Computed properties of Cd4SSeTe2 (Pmm2)

This crystal was derived from Ge4SSeTe2 (Pm; itself made from GeSe by substitution) by replacing Ge by Sn, then replacing Sn by Cd.

We optimised the atoms and lattice with plane-wave rVV10 in the DFT code, keeping the symmetry. For comparison we relaxed it with r2SCAN+rVV10.

Computing times, on virtual CPUs of a shared Intel Xeon (Granite Rapids) server
Method | k-points | One run
rVV10 | 8×9×3 | 4.3 min on 1 CPU
r2SCAN+rVV10 | 8×9×3 | 3.5 min on 1 CPU
HSE03 | 5×5×2 | 2 min on 6 CPUs
One run is the wall time to compute the 8-atom cell from scratch, at fixed geometry with those k-points, plus any analysis of its bands, orbitals and charges, which differs between methods.

An atom moved by 1.3 Å as the cell relaxed, so its bonds may not be those that it was built with. A machine-learned potential finds that this structure, once disturbed, distorts and gains at least 138 meV per atom. The density of states is a broadened average over interpolated bands, and can be 20% or more from the value at the Fermi level itself. The orbitals' densities at the program's own Fermi level add up to more than the rVV10 density of states. Two such values in three are over 10% too low, and some by half. The formation energy's elemental references include the S8 molecule. The geometry comes from the rVV10 functional, which tends to make lattice constants too large, by up to about 3%.

The crystal is orthorhombic (Pmm2). Its primitive cell in extended XYZ format, in Å:
8
Lattice="-4.4052 0 0.0016 0 4.3128 0 -0.004 0 -11.3714" pbc="T T T"
S -1.259 0 -9.949
Cd -2.71 2.156 -9.949
Cd -1.242 0 -1.348
Cd -1.245 0 -7.18
Cd -2.867 2.156 -4.263
Se -1.177 0 -4.264
Te -3.568 2.156 -1.379
Te -3.57 2.156 -7.147

At 0 K, rVV10 finds no imaginary vibration at the zone centre.

Property | Method and value
Formation energy (eV/atom) | rVV10 gives −0.370, r2SCAN+rVV10 gives −0.506
Volume per atom (Å³) | rVV10 gives 27.01, r2SCAN+rVV10 gives 25.45
Density of states at E_F (states/eV per atom) | rVV10 gives 0.24, r2SCAN+rVV10 gives 0.12
Highest phonon at Γ (cm⁻¹) | rVV10 gives 216

It has no band gap in rVV10.